Relaxed structures: BaSr3Mg2As4

In BaSr3Mg2As4, a fraction x of the As atoms was replaced by P. Every composition used one cell of 10 atoms with 4 of these sites, and the atoms and the lattice relaxed.

BaSr3Mg2As4 (Cm), relaxed in mBEEF (VASP):
{"group": "Cm", "cell": {"a": 16.762, "b": 4.467, "c": 8.018, "beta": 90.66}, "sites": [["As", "2a", 0.0606, 0.5, 0.706], ["As", "2a", 0.1724, 0, 0.279], ["As", "2a", 0.3267, 0.5, 0.7822], ["As", "2a", 0.4426, 0, 0.1917], ["Ba", "2a", 0.457, 0.5, 0.5019], ["Mg", "2a", 0.0955, 0.5, 0.3537], ["Mg", "2a", 0.406, 0, 0.8583], ["Sr", "2a", 0.0407, 0, 0.0041], ["Sr", "2a", 0.203, 0, 0.6631], ["Sr", "2a", 0.2955, 0.5, 0.1571]]}

BaSr3Mg2As3P (Cm), relaxed in PBEsol (our DFT code):
{"group": "Cm", "cell": {"a": 16.375, "b": 4.392, "c": 7.922, "beta": 91.15}, "sites": [["As", "2a", 0.0613, 0.5, 0.7083], ["As", "2a", 0.176, 0, 0.2794], ["As", "2a", 0.4413, 0, 0.1924], ["Ba", "2a", 0.453, 0.5, 0.5022], ["Mg", "2a", 0.096, 0.5, 0.3565], ["Mg", "2a", 0.4039, 0, 0.8563], ["P", "2a", 0.3266, 0.5, 0.7825], ["Sr", "2a", 0.0415, 0, 0.0042], ["Sr", "2a", 0.2052, 0, 0.6657], ["Sr", "2a", 0.2952, 0.5, 0.1496]]}

BaSr3Mg2As3P (Cm), relaxed in mBEEF (VASP):
{"group": "Cm", "cell": {"a": 16.613, "b": 4.429, "c": 8.014, "beta": 91.07}, "sites": [["As", "2a", 0.0607, 0.5, 0.7063], ["As", "2a", 0.1737, 0, 0.2803], ["As", "2a", 0.442, 0, 0.1911], ["Ba", "2a", 0.454, 0.5, 0.5034], ["Mg", "2a", 0.0954, 0.5, 0.3549], ["Mg", "2a", 0.4041, 0, 0.8575], ["P", "2a", 0.3289, 0.5, 0.7847], ["Sr", "2a", 0.0407, 0, 0.0039], ["Sr", "2a", 0.2051, 0, 0.665], ["Sr", "2a", 0.2953, 0.5, 0.1502]]}

BaSr3Mg2As2P2 (Cm), relaxed in PBEsol (our DFT code):
{"group": "Cm", "cell": {"a": 16.272, "b": 4.357, "c": 7.9, "beta": 90.77}, "sites": [["As", "2a", 0.0623, 0.5, 0.7085], ["As", "2a", 0.441, 0, 0.1933], ["Ba", "2a", 0.4536, 0.5, 0.5026], ["Mg", "2a", 0.0977, 0.5, 0.355], ["Mg", "2a", 0.404, 0, 0.8575], ["P", "2a", 0.1735, 0, 0.2805], ["P", "2a", 0.3256, 0.5, 0.783], ["Sr", "2a", 0.0439, 0, 0.006], ["Sr", "2a", 0.2058, 0, 0.6587], ["Sr", "2a", 0.2926, 0.5, 0.1521]]}

BaSr3Mg2As2P2 (Cm), relaxed in mBEEF (VASP):
{"group": "Cm", "cell": {"a": 16.509, "b": 4.393, "c": 7.991, "beta": 90.74}, "sites": [["As", "2a", 0.0617, 0.5, 0.7068], ["As", "2a", 0.4416, 0, 0.1918], ["Ba", "2a", 0.4546, 0.5, 0.5034], ["Mg", "2a", 0.0974, 0.5, 0.3535], ["Mg", "2a", 0.4041, 0, 0.8584], ["P", "2a", 0.1713, 0, 0.2818], ["P", "2a", 0.3279, 0.5, 0.7848], ["Sr", "2a", 0.0429, 0, 0.0059], ["Sr", "2a", 0.2055, 0, 0.6587], ["Sr", "2a", 0.2928, 0.5, 0.1522]]}

BaSr3Mg2AsP3 (Cm), relaxed in PBEsol (our DFT code):
{"group": "Cm", "cell": {"a": 16.196, "b": 4.333, "c": 7.842, "beta": 90.46}, "sites": [["As", "2a", 0.4419, 0, 0.1922], ["Ba", "2a", 0.455, 0.5, 0.5037], ["Mg", "2a", 0.0975, 0.5, 0.3591], ["Mg", "2a", 0.4052, 0, 0.8546], ["P", "2a", 0.0602, 0.5, 0.7051], ["P", "2a", 0.1733, 0, 0.2814], ["P", "2a", 0.3247, 0.5, 0.7827], ["Sr", "2a", 0.045, 0, 0.0024], ["Sr", "2a", 0.2036, 0, 0.6609], ["Sr", "2a", 0.2937, 0.5, 0.155]]}

BaSr3Mg2AsP3 (Cm), relaxed in mBEEF (VASP):
{"group": "Cm", "cell": {"a": 16.422, "b": 4.37, "c": 7.932, "beta": 90.42}, "sites": [["As", "2a", 0.4423, 0, 0.1909], ["Ba", "2a", 0.4558, 0.5, 0.5041], ["Mg", "2a", 0.0971, 0.5, 0.3581], ["Mg", "2a", 0.4056, 0, 0.8553], ["P", "2a", 0.0597, 0.5, 0.7034], ["P", "2a", 0.171, 0, 0.2829], ["P", "2a", 0.3273, 0.5, 0.7845], ["Sr", "2a", 0.0439, 0, 0.0025], ["Sr", "2a", 0.2036, 0, 0.6607], ["Sr", "2a", 0.2938, 0.5, 0.1548]]}

BaSr3Mg2P4 (Cm), relaxed in PBEsol (our DFT code):
{"group": "Cm", "cell": {"a": 16.111, "b": 4.309, "c": 7.779, "beta": 90.78}, "sites": [["Ba", "2a", 0.4535, 0.5, 0.5001], ["Mg", "2a", 0.0961, 0.5, 0.3554], ["Mg", "2a", 0.4055, 0, 0.8588], ["P", "2a", 0.0593, 0.5, 0.7041], ["P", "2a", 0.1743, 0, 0.2808], ["P", "2a", 0.3249, 0.5, 0.7839], ["P", "2a", 0.4442, 0, 0.1896], ["Sr", "2a", 0.0436, 0, 0.0037], ["Sr", "2a", 0.2026, 0, 0.6635], ["Sr", "2a", 0.2959, 0.5, 0.1573]]}

BaSr3Mg2P4 (Cm), relaxed in mBEEF (VASP):
{"group": "Cm", "cell": {"a": 16.324, "b": 4.348, "c": 7.871, "beta": 90.77}, "sites": [["Ba", "2a", 0.4544, 0.5, 0.5011], ["Mg", "2a", 0.0955, 0.5, 0.354], ["Mg", "2a", 0.406, 0, 0.8601], ["P", "2a", 0.0589, 0.5, 0.7024], ["P", "2a", 0.1719, 0, 0.2822], ["P", "2a", 0.3275, 0.5, 0.786], ["P", "2a", 0.4448, 0, 0.188], ["Sr", "2a", 0.0427, 0, 0.0035], ["Sr", "2a", 0.2026, 0, 0.663], ["Sr", "2a", 0.2958, 0.5, 0.1569]]}
